Relaxed structures: Fe2Co2PtNi

Films of Fe2Co2PtNi with (010) faces were cut to different thicknesses. Each has the bulk's composition, and bare surfaces. Indices refer to the conventional cell of the ordered crystal (Amm2). The in-plane lattice was held at the bulk's, and all atoms relaxed.

The (010) surface of Fe2Co2PtNi (Amm2), 3.6 Å film, spin-polarized, relaxed in PBEsol (VASP):
12
Lattice="10.8436 0 0 0 3.5111 0 0 0 14.8205" pbc="T T F"
Pt 5.379 0 6.284
Ni 7.289 1.756 6.461
Fe 9.139 0 6.593
Co 3.517 1.756 6.643
Fe 1.737 0 6.708
Co 0.048 1.756 6.764
Fe 7.159 0 8.112
Co 5.47 1.756 8.056
Fe 3.717 0 8.228
Co 8.939 1.756 8.177
Ni 1.868 1.756 8.359
Pt 10.8 0 8.537

The (010) surface of Fe2Co2PtNi (Amm2), 5.5 Å film, spin-polarized, relaxed in PBEsol (VASP):
18
Lattice="10.8436 0 0 0 3.5111 0 0 0 16.641" pbc="T T F"
Fe 1.85 0 6.513
Pt 5.407 0 6.47
Co 0.009 1.756 6.498
Fe 9.026 0 6.567
Co 3.528 1.756 6.592
Ni 7.28 1.756 6.648
Pt 0.028 0 8.32
Fe 3.62 0 8.32
Fe 7.211 0 8.32
Ni 1.84 1.756 8.32
Co 5.385 1.756 8.32
Co 9.045 1.756 8.32
Co 3.528 1.756 10.049
Ni 7.28 1.756 9.993
Fe 1.85 0 10.128
Fe 9.026 0 10.074
Co 0.009 1.756 10.143
Pt 5.407 0 10.171

The (010) surface of Fe2Co2PtNi (Amm2), 7.3 Å film, spin-polarized, relaxed in PBEsol (VASP):
24
Lattice="10.8436 0 0 0 3.5111 0 0 0 18.4614" pbc="T T F"
Pt 5.388 0 6.443
Co 0.033 1.756 6.542
Fe 1.833 0 6.571
Fe 9.061 0 6.578
Co 3.494 1.756 6.625
Ni 7.279 1.756 6.621
Co 5.395 1.756 8.245
Fe 3.617 0 8.32
Fe 7.23 0 8.264
Co 9.027 1.756 8.316
Pt 0.022 0 8.35
Ni 1.84 1.756 8.394
Pt 5.444 0 10.111
Fe 9.039 0 10.142
Co 3.605 1.756 10.145
Ni 7.261 1.756 10.068
Fe 1.808 0 10.198
Co 10.817 1.756 10.217
Ni 1.857 1.756 11.84
Co 8.916 1.756 11.836
Fe 3.639 0 11.884
Fe 7.255 0 11.891
Co 5.455 1.756 11.919
Pt 10.809 0 12.019
